Relaxed structures: V2FeGa

Films of V2FeGa with (110) faces were cut to different thicknesses. Each has the bulk's composition, and bare surfaces. Indices refer to the conventional cell of the ordered crystal (Ama2). On the cubic axes of the simpler crystal in which V and Fe aren't told apart, (110) is of the type {211}. The in-plane lattice was held at the bulk's, and all atoms relaxed.

V2FeGa (Ama2), relaxed in PBEsol:
{"group": "Ama2", "cell": {"a": 4.553, "b": 6.558, "c": 6.518}, "sites": [["Fe", "4b", 0.25, 0.1279, 0.3817], ["Ga", "4b", 0.25, 0.2576, 0.7555], ["V", "4a", 0, 0, 0.0005], ["V", "4b", 0.25, 0.3828, 0.1271]]}

The (110) surface of V2FeGa (Ama2), 3.7 Å film, relaxed in PBEsol:
16
Lattice="6.5187 0 0 0 7.9835 0 0 0 15.863" pbc="T T F"
Ga 1.53 0.83 6.598
Ga 1.825 5.023 6.667
V 5.934 4.011 6.917
V 3.309 2.83 7.082
Fe 3.796 7.886 7.097
V 6.357 6.732 7.168
V 5.508 1.245 7.443
Fe 4.142 5.274 7.871
Fe 0.883 2.807 7.992
V 2.249 6.836 8.42
V 3.098 1.35 8.695
Fe 0.536 0.195 8.766
V 0.049 5.251 8.781
V 2.674 4.07 8.946
Ga 5.084 3.058 9.196
Ga 4.79 7.252 9.265

The (110) surface of V2FeGa (Ama2), 3.7 Å film, relaxed in r2SCAN:
16
Lattice="6.5392 0 0 0 8.031 0 0 0 15.863" pbc="T T F"
Ga 1.529 0.837 6.621
Ga 1.824 5.049 6.672
V 5.948 4.065 6.915
V 3.284 2.851 7.068
Fe 3.814 7.957 7.082
V 6.407 6.774 7.158
V 5.539 1.258 7.461
Fe 4.157 5.3 7.873
Fe 0.888 2.829 7.99
V 2.27 6.872 8.402
V 3.137 1.355 8.705
Fe 0.544 0.172 8.781
V 0.015 5.279 8.795
V 2.678 4.064 8.948
Ga 5.094 3.08 9.191
Ga 4.799 7.293 9.242

The (110) surface of V2FeGa (Ama2), 5.6 Å film, spin-polarized, relaxed in PBEsol (doubtful):
24
Lattice="6.5187 0 0 0 7.9835 0 0 0 17.7329" pbc="T T F"
Ga 2.074 5.48 6.567
Ga 1.319 1.053 6.699
V 2.964 3.032 6.899
V 0.321 3.631 6.918
V 6.271 6.809 7.027
Fe 3.641 7.86 6.96
V 5.285 1.211 7.414
Fe 4.328 5.557 7.538
Ga 4.826 3.421 8.565
Fe 0.611 2.635 8.752
V 2.394 6.741 8.792
V 2.974 1.396 8.866
V 2.394 4.034 8.941
V 0.085 5.387 8.866
Fe 0.611 0.156 8.981
Ga 4.826 7.353 9.168
Fe 4.328 5.218 10.195
V 5.285 1.58 10.319
V 6.271 3.966 10.706
Fe 3.641 2.914 10.773
V 0.321 7.144 10.815
V 2.964 7.743 10.834
Ga 1.319 1.738 11.034
Ga 2.074 5.295 11.166

The (110) surface of V2FeGa (Ama2), 5.6 Å film, spin-polarized, relaxed in r2SCAN (doubtful):
24
Lattice="6.5392 0 0 0 8.031 0 0 0 17.7329" pbc="T T F"
Ga 2.001 5.446 6.559
Ga 1.331 1.172 6.677
Fe 3.525 7.731 6.736
V 3.171 3.049 6.83
V 0.15 3.676 6.796
V 6.5 7.004 6.975
V 5.28 1.29 7.301
Fe 4.285 5.441 7.51
V 2.407 6.775 8.742
Fe 0.632 2.634 8.763
Ga 4.848 3.398 8.756
V 3.03 1.404 8.866
V 0.062 5.42 8.866
Fe 0.632 0.174 8.97
V 2.407 4.064 8.991
Ga 4.848 7.441 8.977
Fe 4.285 5.398 10.223
V 5.28 1.518 10.432
V 6.5 3.835 10.758
V 0.15 7.163 10.937
V 3.171 7.79 10.903
Fe 3.525 3.108 10.997
Ga 1.331 1.636 11.056
Ga 2.001 5.393 11.174

The (110) surface of V2FeGa (Ama2), 7.5 Å film, relaxed in PBEsol:
32
Lattice="6.5187 0 0 0 7.9835 0 0 0 19.6029" pbc="T T F"
Ga 1.81 5.002 6.626
Ga 1.474 0.905 6.85
V 6.023 3.875 6.805
Fe 3.828 0.01 6.926
V 3.38 3.002 7.011
V 6.376 6.77 7.036
V 5.509 1.324 7.542
Fe 4.158 5.233 7.591
V 2.455 6.775 8.285
Fe 0.678 2.759 8.365
V 3.215 1.395 8.737
V 0.004 5.366 8.736
Ga 4.849 3.386 9.041
Ga 4.859 7.282 9.017
Fe 0.734 0.087 9.227
V 2.409 4.105 9.234
V 5.669 1.38 10.369
Fe 3.993 5.398 10.376
Ga 1.59 2.099 10.562
Ga 1.6 6.187 10.586
V 3.264 0.12 10.867
V 6.475 4.09 10.865
Fe 3.937 2.726 11.237
V 5.715 6.694 11.318
Fe 0.899 0.252 12.012
V 2.25 4.161 12.061
V 0.121 2.483 12.592
V 3.117 6.699 12.567
Fe 0.569 5.475 12.677
V 2.764 1.61 12.798
Ga 4.734 4.58 12.753
Ga 5.07 0.483 12.977

The (110) surface of V2FeGa (Ama2), 7.5 Å film, relaxed in r2SCAN:
32
Lattice="6.5392 0 0 0 8.031 0 0 0 19.6029" pbc="T T F"
Ga 1.832 5.076 6.582
Ga 1.461 0.927 6.844
V 6.087 3.892 6.798
Fe 3.819 0.029 6.918
V 3.4 3.075 6.983
V 6.402 6.811 7.01
V 5.523 1.334 7.539
Fe 4.181 5.253 7.572
V 2.452 6.821 8.284
Fe 0.676 2.767 8.381
V 3.227 1.409 8.714
V 0.005 5.402 8.731
Ga 4.864 3.414 9.036
Ga 4.868 7.321 9.002
Fe 0.729 0.08 9.22
V 2.402 4.129 9.221
V 5.671 1.388 10.382
Fe 3.999 5.438 10.383
Ga 1.595 2.104 10.567
Ga 1.598 6.227 10.601
V 3.275 0.116 10.872
V 6.496 4.109 10.889
Fe 3.946 2.751 11.222
V 5.721 6.728 11.319
Fe 0.911 0.265 12.031
V 2.253 4.183 12.064
V 0.131 2.443 12.62
V 3.132 6.738 12.593
Fe 0.55 5.489 12.685
V 2.817 1.626 12.805
Ga 4.731 4.591 12.759
Ga 5.102 0.442 13.021

The (110) surface of V2FeGa (Ama2), 9.3 Å film, relaxed in PBEsol:
40
Lattice="6.5187 0 0 0 7.9835 0 0 0 21.4728" pbc="T T F"
V 5.862 4.007 6.745
Ga 1.778 4.896 6.772
Fe 3.856 0.001 6.892
Ga 1.465 0.842 6.902
V 3.358 2.828 7.011
V 6.369 6.719 6.977
V 5.508 1.349 7.506
Fe 4.236 5.265 7.546
V 2.452 6.778 8.333
Fe 0.72 2.806 8.366
V 3.189 1.445 8.796
V 0.025 5.42 8.791
Ga 4.851 3.418 8.994
Ga 4.875 7.328 8.952
Fe 0.788 0.065 9.313
V 2.405 4.095 9.282
V 5.719 1.395 10.216
Fe 4.016 5.436 10.268
V 3.208 0.098 10.736
Ga 1.608 2.073 10.734
V 0.041 4.089 10.736
Ga 1.608 6.106 10.738
Fe 4.016 2.743 11.205
V 5.719 6.784 11.256
Fe 0.788 0.131 12.16
V 2.405 4.084 12.19
Ga 4.875 0.851 12.52
Ga 4.851 4.761 12.479
V 0.025 2.759 12.681
V 3.189 6.734 12.677
V 2.452 1.401 13.14
Fe 0.72 5.373 13.107
Fe 4.236 2.914 13.927
V 5.508 6.83 13.967
V 6.369 1.46 14.495
V 3.358 5.351 14.462
Fe 3.856 0.195 14.581
Ga 1.465 7.337 14.571
Ga 1.778 3.283 14.701
V 5.862 4.172 14.728

The (110) surface of V2FeGa (Ama2), 9.3 Å film, relaxed in r2SCAN:
40
Lattice="6.5392 0 0 0 8.031 0 0 0 21.4728" pbc="T T F"
Ga 1.874 5.127 6.579
V 6.132 3.925 6.792
Fe 3.794 0.022 6.894
Ga 1.436 0.911 6.89
V 3.416 3.107 6.947
V 6.383 6.78 6.96
V 5.487 1.362 7.488
Fe 4.211 5.244 7.528
Fe 0.683 2.775 8.437
V 2.45 6.823 8.355
V 3.202 1.444 8.767
V 0.03 5.456 8.753
Ga 4.873 7.356 8.931
Ga 4.853 3.449 8.995
V 2.386 4.121 9.238
Fe 0.758 0.066 9.296
V 5.703 1.402 10.213
Fe 4.014 5.469 10.275
V 3.202 0.098 10.736
Ga 1.604 2.086 10.732
V 0.033 4.114 10.736
Ga 1.604 6.142 10.741
Fe 4.014 2.759 11.198
V 5.703 6.826 11.26
Fe 0.758 0.13 12.177
V 2.386 4.107 12.235
Ga 4.873 0.872 12.542
Ga 4.853 4.779 12.478
V 0.03 2.771 12.72
V 3.202 6.784 12.706
Fe 0.683 5.452 13.036
V 2.45 1.405 13.118
Fe 4.211 2.983 13.945
V 5.487 6.865 13.984
V 6.383 1.448 14.513
V 3.416 5.12 14.526
Fe 3.794 0.175 14.578
Ga 1.436 7.316 14.583
V 6.132 4.302 14.681
Ga 1.874 3.101 14.894
